Relaxed structures: Cs2Sr2PAs

In Cs2Sr2PAs, every Sr atom was replaced by Ca or Ba. Each began in the structure of Cs2Sr2PAs, and the atoms and the lattice relaxed within its symmetry.

Cs2Sr2PAs (P4mm), relaxed in PBEsol+D3(BJ) (Quantum ESPRESSO):
{"group": "P4mm", "cell": {"a": 5.226, "c": 7.957}, "sites": [["As", "1a", 0, 0, 0.4274], ["Cs", "1a", 0, 0, 0.999], ["Cs", "1b", 0.5, 0.5, 0.2413], ["P", "1b", 0.5, 0.5, 0.8117], ["Sr", "2c", 0, 0.5, 0.6274]]}

Cs2Sr2PAs (P4mm), relaxed in LAK (VASP):
{"group": "P4mm", "cell": {"a": 5.432, "c": 8.3}, "sites": [["As", "1a", 0, 0, 0.4357], ["Cs", "1a", 0, 0, 0.0005], ["Cs", "1b", 0.5, 0.5, 0.2399], ["P", "1b", 0.5, 0.5, 0.8029], ["Sr", "2c", 0, 0.5, 0.6276]]}

Cs2Sr2PAs (P4mm), relaxed in B1WC (VASP):
{"group": "P4mm", "cell": {"a": 5.363, "c": 8.078}, "sites": [["As", "1a", 0, 0, 0.4352], ["Cs", "1a", 0, 0, 0.0008], ["Cs", "1b", 0.5, 0.5, 0.2409], ["P", "1b", 0.5, 0.5, 0.8036], ["Sr", "2c", 0, 0.5, 0.6269]]}

Cs2Sr2PAs (P4mm), relaxed in LDA (SIESTA):
{"group": "P4mm", "cell": {"a": 5.259, "c": 8.002}, "sites": [["As", "1a", 0, 0, 0.4292], ["Cs", "1a", 0, 0, 0.9979], ["Cs", "1b", 0.5, 0.5, 0.2428], ["P", "1b", 0.5, 0.5, 0.8103], ["Sr", "2c", 0, 0.5, 0.6271]]}

Cs2Ca2PAs (P4mm), relaxed in HSE06 (VASP):
{"group": "P4mm", "cell": {"a": 5.143, "c": 8.215}, "sites": [["As", "1a", 0, 0, 0.4443], ["Ca", "2c", 0, 0.5, 0.6265], ["Cs", "1a", 0, 0, 0.9939], ["Cs", "1b", 0.5, 0.5, 0.2496], ["P", "1b", 0.5, 0.5, 0.7935]]}

Cs2Ca2PAs (P4mm), relaxed in PBEsol+D3(BJ) (Quantum ESPRESSO):
{"group": "P4mm", "cell": {"a": 4.971, "c": 7.895}, "sites": [["As", "1a", 0, 0, 0.4366], ["Ca", "2c", 0, 0.5, 0.6272], ["Cs", "1a", 0, 0, 0.9959], ["Cs", "1b", 0.5, 0.5, 0.2452], ["P", "1b", 0.5, 0.5, 0.8022]]}

Cs2Ca2PAs (P4mm), relaxed in LAK (VASP):
{"group": "P4mm", "cell": {"a": 5.138, "c": 8.29}, "sites": [["As", "1a", 0, 0, 0.4436], ["Ca", "2c", 0, 0.5, 0.6275], ["Cs", "1a", 0, 0, 0.9945], ["Cs", "1b", 0.5, 0.5, 0.2464], ["P", "1b", 0.5, 0.5, 0.7948]]}

Cs2Ca2PAs (P4mm), relaxed in B1WC (VASP):
{"group": "P4mm", "cell": {"a": 5.082, "c": 8.059}, "sites": [["As", "1a", 0, 0, 0.4423], ["Ca", "2c", 0, 0.5, 0.6266], ["Cs", "1a", 0, 0, 0.9946], ["Cs", "1b", 0.5, 0.5, 0.2481], ["P", "1b", 0.5, 0.5, 0.796]]}

Cs2Ca2PAs (P4mm), relaxed in LDA (SIESTA):
{"group": "P4mm", "cell": {"a": 4.999, "c": 7.952}, "sites": [["As", "1a", 0, 0, 0.439], ["Ca", "2c", 0, 0.5, 0.6268], ["Cs", "1a", 0, 0, 0.9934], ["Cs", "1b", 0.5, 0.5, 0.2481], ["P", "1b", 0.5, 0.5, 0.8002]]}

Cs2Ba2PAs (P4mm), unstable to distortion according to a learned potential, relaxed in HSE06 (VASP):
{"group": "P4mm", "cell": {"a": 5.688, "c": 8.266}, "sites": [["As", "1a", 0, 0, 0.4298], ["Ba", "2c", 0, 0.5, 0.6273], ["Cs", "1a", 0, 0, 0.0065], ["Cs", "1b", 0.5, 0.5, 0.2341], ["P", "1b", 0.5, 0.5, 0.8092]]}

Cs2Ba2PAs (P4mm), unstable to distortion according to a learned potential, relaxed in PBEsol (GPAW):
{"group": "P4mm", "cell": {"a": 5.578, "c": 8.187}, "sites": [["As", "1a", 0, 0, 0.4231], ["Ba", "2c", 0, 0.5, 0.6275], ["Cs", "1a", 0, 0, 0.0028], ["Cs", "1b", 0.5, 0.5, 0.2372], ["P", "1b", 0.5, 0.5, 0.8162]]}

Cs2Ba2PAs (P4mm), unstable to distortion according to a learned potential, relaxed in r2SCAN (VASP):
{"group": "P4mm", "cell": {"a": 5.672, "c": 8.284}, "sites": [["As", "1a", 0, 0, 0.4278], ["Ba", "2c", 0, 0.5, 0.6272], ["Cs", "1a", 0, 0, 0.0036], ["Cs", "1b", 0.5, 0.5, 0.2369], ["P", "1b", 0.5, 0.5, 0.8114]]}

Cs2Ba2PAs (P4mm), unstable to distortion according to a learned potential, relaxed in PBEsol+D3(BJ) (Quantum ESPRESSO):
{"group": "P4mm", "cell": {"a": 5.387, "c": 8.078}, "sites": [["As", "1a", 0, 0, 0.413], ["Ba", "2c", 0, 0.5, 0.6277], ["Cs", "1a", 0, 0, 0.9977], ["Cs", "1b", 0.5, 0.5, 0.2414], ["P", "1b", 0.5, 0.5, 0.8267]]}

Cs2Ba2PAs (P4mm), unstable to distortion according to a learned potential, relaxed in LAK (VASP):
{"group": "P4mm", "cell": {"a": 5.706, "c": 8.349}, "sites": [["As", "1a", 0, 0, 0.4261], ["Ba", "2c", 0, 0.5, 0.6282], ["Cs", "1a", 0, 0, 0.0024], ["Cs", "1b", 0.5, 0.5, 0.2364], ["P", "1b", 0.5, 0.5, 0.8129]]}

Cs2Ba2PAs (P4mm), unstable to distortion according to a learned potential, relaxed in B1WC (VASP):
{"group": "P4mm", "cell": {"a": 5.582, "c": 8.143}, "sites": [["As", "1a", 0, 0, 0.4255], ["Ba", "2c", 0, 0.5, 0.6274], ["Cs", "1a", 0, 0, 0.0028], ["Cs", "1b", 0.5, 0.5, 0.2374], ["P", "1b", 0.5, 0.5, 0.8137]]}

Cs2Ba2PAs (P4mm), unstable to distortion according to a learned potential, relaxed in LDA (SIESTA):
{"group": "P4mm", "cell": {"a": 5.454, "c": 8.071}, "sites": [["As", "1a", 0, 0, 0.4171], ["Ba", "2c", 0, 0.5, 0.6276], ["Cs", "1a", 0, 0, 0.9982], ["Cs", "1b", 0.5, 0.5, 0.2413], ["P", "1b", 0.5, 0.5, 0.8226]]}

Cs2Ca2PAs (P4mm), held on the lattice of Cs2Sr2PAs, relaxed in HSE06 (VASP):
{"group": "P4mm", "cell": {"a": 5.431, "c": 8.211}, "sites": [["As", "1a", 0, 0, 0.4586], ["Ca", "2c", 0, 0.5, 0.6259], ["Cs", "1a", 0, 0, 0.993], ["Cs", "1b", 0.5, 0.5, 0.2542], ["P", "1b", 0.5, 0.5, 0.7766]]}

Cs2Ca2PAs (P4mm), held on the lattice of Cs2Sr2PAs, relaxed in PBEsol (GPAW):
{"group": "P4mm", "cell": {"a": 5.357, "c": 8.094}, "sites": [["As", "1a", 0, 0, 0.4566], ["Ca", "2c", 0, 0.5, 0.6263], ["Cs", "1a", 0, 0, 0.9933], ["Cs", "1b", 0.5, 0.5, 0.2531], ["P", "1b", 0.5, 0.5, 0.7787]]}

Cs2Ca2PAs (P4mm), held on the lattice of Cs2Sr2PAs, relaxed in r2SCAN (VASP):
{"group": "P4mm", "cell": {"a": 5.428, "c": 8.229}, "sites": [["As", "1a", 0, 0, 0.4598], ["Ca", "2c", 0, 0.5, 0.6259], ["Cs", "1a", 0, 0, 0.9936], ["Cs", "1b", 0.5, 0.5, 0.2528], ["P", "1b", 0.5, 0.5, 0.7764]]}

Cs2Ca2PAs (P4mm), held on the lattice of Cs2Sr2PAs, relaxed in PBEsol+D3(BJ) (Quantum ESPRESSO):
{"group": "P4mm", "cell": {"a": 5.226, "c": 7.958}, "sites": [["As", "1a", 0, 0, 0.4499], ["Ca", "2c", 0, 0.5, 0.6268], ["Cs", "1a", 0, 0, 0.995], ["Cs", "1b", 0.5, 0.5, 0.2487], ["P", "1b", 0.5, 0.5, 0.7871]]}

Cs2Ca2PAs (P4mm), held on the lattice of Cs2Sr2PAs, relaxed in LAK (VASP):
{"group": "P4mm", "cell": {"a": 5.432, "c": 8.299}, "sites": [["As", "1a", 0, 0, 0.4576], ["Ca", "2c", 0, 0.5, 0.6268], ["Cs", "1a", 0, 0, 0.9928], ["Cs", "1b", 0.5, 0.5, 0.2522], ["P", "1b", 0.5, 0.5, 0.7781]]}

Cs2Ca2PAs (P4mm), held on the lattice of Cs2Sr2PAs, relaxed in B1WC (VASP):
{"group": "P4mm", "cell": {"a": 5.362, "c": 8.079}, "sites": [["As", "1a", 0, 0, 0.4571], ["Ca", "2c", 0, 0.5, 0.6261], ["Cs", "1a", 0, 0, 0.9934], ["Cs", "1b", 0.5, 0.5, 0.2529], ["P", "1b", 0.5, 0.5, 0.7787]]}

Cs2Ca2PAs (P4mm), held on the lattice of Cs2Sr2PAs, relaxed in LDA (SIESTA):
{"group": "P4mm", "cell": {"a": 5.257, "c": 8.004}, "sites": [["As", "1a", 0, 0, 0.4523], ["Ca", "2c", 0, 0.5, 0.6264], ["Cs", "1a", 0, 0, 0.991], ["Cs", "1b", 0.5, 0.5, 0.2532], ["P", "1b", 0.5, 0.5, 0.785]]}
